Relaxed structures: CsRbLiInCl6

In CsRbLiInCl6, one In atom in 4 was replaced by Ti, Ge or Cd. All runs used one cell of 40 atoms, in which the atoms and the lattice relaxed.

Ti substituting for In in CsRbLiInCl6 (F-43m), 1 in 4, spin-polarized, relaxed in PBEsol (VASP):
{"group": "P-43m", "cell": {"a": 10.113}, "sites": [["Cl", "6f", 0, 0, 0.2389], ["Cl", "6g", 0.2481, 0.5, 0.5], ["Cl", "12h", 0, 0.2508, 0.5], ["Cs", "4e", 0.2489, 0.2489, 0.7511], ["In", "3c", 0, 0.5, 0.5], ["Li", "1b", 0.5, 0.5, 0.5], ["Li", "3d", 0, 0, 0.5], ["Rb", "4e", 0.2479, 0.2479, 0.2479], ["Ti", "1a", 0, 0, 0]]}

Ge substituting for In in CsRbLiInCl6 (F-43m), 1 in 4, spin-polarized, relaxed in PBEsol (VASP):
{"group": "P-43m", "cell": {"a": 10.131}, "sites": [["Cl", "6f", 0, 0, 0.2426], ["Cl", "6g", 0.2479, 0.5, 0.5], ["Cl", "12h", 0, 0.2512, 0.5], ["Cs", "4e", 0.2492, 0.2492, 0.7508], ["Ge", "1a", 0, 0, 0], ["In", "3c", 0, 0.5, 0.5], ["Li", "1b", 0.5, 0.5, 0.5], ["Li", "3d", 0, 0, 0.5], ["Rb", "4e", 0.2484, 0.2484, 0.2484]]}

Cd substituting for In in CsRbLiInCl6 (F-43m), 1 in 4, spin-polarized, relaxed in PBEsol (VASP):
40
Lattice="0.0003 10.1664 -0.0003 0.0014 -0.0003 10.168 10.1692 0.0003 0.0014" pbc="T T T"
Cl 2.608 0.009 -0.001
Rb 2.516 2.521 2.52
Cs 7.634 2.535 2.533
Cl 5.082 5.084 2.515
Cs 2.531 7.638 2.528
Rb 7.651 7.65 2.523
Cl 5.083 0.003 2.572
Cl 10.166 0.003 2.608
Cl 10.168 5.085 2.57
Cl 2.571 0.024 5.075
In 5.083 0.001 5.082
Li 10.168 0.001 5.081
Cl 5.106 2.519 5.092
Cl 10.144 2.574 5.088
Cl 2.516 5.062 5.074
Li 5.083 5.085 5.081
Cl 7.649 5.11 5.073
In 10.167 5.085 5.08
Cl 0.02 7.597 5.083
Cl 5.059 7.65 5.088
Cl 7.594 10.146 5.078
Cl 5.082 0 7.593
Cl 10.169 0.001 7.555
Cs 2.533 2.534 7.629
Rb 7.65 2.518 7.644
Cl 5.085 5.085 7.648
Cl 10.167 5.086 7.59
Cs 7.636 7.637 7.633
Rb 2.519 7.651 7.636
Li 5.083 0.003 10.164
Cd 10.168 0.002 10.165
Cl 5.091 2.574 10.163
Cl 10.162 2.614 10.163
Cl 2.574 5.078 10.167
In 5.084 5.085 10.165
Cl 7.595 5.091 10.168
Li 10.167 5.086 10.166
Cl 0.006 7.557 10.163
Cl 5.078 7.596 10.164
Cl 7.558 10.163 10.167
